Relaxed structures: SrZrO3

Biaxial strain was applied to SrZrO3 in the (001) plane. Positive strain is tensile. Indices refer to the conventional cell of the ordered crystal (I4/mcm). The atoms and the rest of the lattice relaxed, so that the only stress is the imposed one.

SrZrO3 (I4/mcm), -2.4% biaxial strain in the (001) plane, relaxed in PBEsol (VASP):
{"group": "I4/mcm", "cell": {"a": 5.606, "c": 8.445}, "sites": [["O", "4a", 0, 0, 0.25], ["O", "8h", 0.182, 0.318, 0], ["Sr", "4b", 0, 0.5, 0.25], ["Zr", "4c", 0, 0, 0]]}

SrZrO3 (I4/mcm), -1.2% biaxial strain in the (001) plane, relaxed in PBEsol (VASP):
{"group": "I4/mcm", "cell": {"a": 5.675, "c": 8.386}, "sites": [["O", "4a", 0, 0, 0.25], ["O", "8h", 0.1861, 0.3139, 0], ["Sr", "4b", 0, 0.5, 0.25], ["Zr", "4c", 0, 0, 0]]}

SrZrO3 (I4/mcm), +1.2% biaxial strain in the (001) plane, relaxed in PBEsol (VASP):
{"group": "I4/mcm", "cell": {"a": 5.813, "c": 8.282}, "sites": [["O", "4a", 0, 0, 0.25], ["O", "8h", 0.1938, 0.3062, 0], ["Sr", "4b", 0, 0.5, 0.25], ["Zr", "4c", 0, 0, 0]]}

SrZrO3 (I4/mcm), +2.4% biaxial strain in the (001) plane, relaxed in PBEsol (VASP):
{"group": "I4/mcm", "cell": {"a": 5.882, "c": 8.237}, "sites": [["O", "4a", 0, 0, 0.25], ["O", "8h", 0.1974, 0.3026, 0], ["Sr", "4b", 0, 0.5, 0.25], ["Zr", "4c", 0, 0, 0]]}

SrZrO3 (I4/mcm), +2.4% biaxial strain in the (001) plane, other dimensions held, relaxed in PBEsol (VASP):
{"group": "I4/mcm", "cell": {"a": 5.882, "c": 8.332}, "sites": [["O", "4a", 0, 0, 0.25], ["O", "8h", 0.1973, 0.3027, 0], ["Sr", "4b", 0, 0.5, 0.25], ["Zr", "4c", 0, 0, 0]]}
